Relaxed structures: ZnSiAs2

In ZnSiAs2, every Zn atom was replaced by Be, Mg or Cd. Each began in the structure of ZnSiAs2, and the atoms and the lattice relaxed within its symmetry.

BeSiAs2 (I-42d), relaxed in PBEsol (VASP):
{"group": "I-42d", "cell": {"a": 5.322, "c": 10.635}, "sites": [["As", "8d", 0.23, 0.25, 0.125], ["Be", "4a", 0, 0, 0], ["Si", "4b", 0, 0, 0.5]]}

CdSiAs2 (I-42d), held on the lattice of ZnSiAs2, relaxed in PBEsol (VASP):
{"group": "I-42d", "cell": {"a": 5.594, "c": 10.931}, "sites": [["As", "8d", 0.2145, 0.25, 0.625], ["Cd", "4a", 0, 0, 0], ["Si", "4b", 0, 0, 0.5]]}
